Relaxed structures: RuFe

In RuFe, every Ru atom was replaced by Rh or Pd. Each began in the structure of RuFe, and the atoms and the lattice relaxed within its symmetry.

RuFe (Cmmm), spin-polarized, unstable to distortion according to a learned potential, relaxed in LDA (VASP):
{"group": "Cmmm", "cell": {"a": 2.772, "b": 4.262, "c": 4.156}, "sites": [["Fe", "2a", 0, 0, 0], ["Ru", "2c", 0, 0.5, 0.5]]}

RhFe (Cmmm), spin-polarized, unstable to distortion according to a learned potential, relaxed in LDA (VASP):
{"group": "Cmmm", "cell": {"a": 2.713, "b": 4.352, "c": 4.216}, "sites": [["Fe", "2a", 0, 0, 0], ["Rh", "2c", 0, 0.5, 0.5]]}

PdFe (P4/mmm), spin-polarized, relaxed in LDA (VASP):
{"group": "P4/mmm", "cell": {"a": 2.631, "c": 3.683}, "sites": [["Fe", "1a", 0, 0, 0], ["Pd", "1d", 0.5, 0.5, 0.5]]}
